Relaxed structures: WO3

One point defect at a time was put into WO3: W vacancy; Cu interstitial; H interstitial. The perfect cell has 32 atoms. Its lattice was held, and the atoms relaxed.

A neutral W vacancy in WO3 (Pm-3m), 32-atom cell, spin-polarized, relaxed in r2SCAN (VASP):
{"group": "Pm-3m", "cell": {"a": 7.616}, "sites": [["O", "6e", 0, 0, 0.251], ["O", "6f", 0.25, 0.5, 0.5], ["O", "12h", 0, 0.2508, 0.5], ["W", "1b", 0.5, 0.5, 0.5], ["W", "3c", 0, 0.5, 0.5], ["W", "3d", 0, 0, 0.5]]}

A neutral Cu interstitial in WO3 (Pm-3m), 32-atom cell, spin-polarized, relaxed in r2SCAN (VASP):
{"group": "Pm-3m", "cell": {"a": 7.616}, "sites": [["Cu", "1a", 0, 0, 0], ["O", "12i", 0, 0.2468, 0.2468], ["O", "12j", 0.2497, 0.2497, 0.5], ["W", "8g", 0.251, 0.251, 0.251]]}

A neutral H interstitial in WO3 (Pm-3m), 32-atom cell, spin-polarized, relaxed in r2SCAN (VASP):
{"group": "Pm-3m", "cell": {"a": 7.616}, "sites": [["H", "1a", 0, 0, 0], ["O", "12i", 0, 0.2505, 0.2505], ["O", "12j", 0.2502, 0.2502, 0.5], ["W", "8g", 0.2501, 0.2501, 0.2501]]}
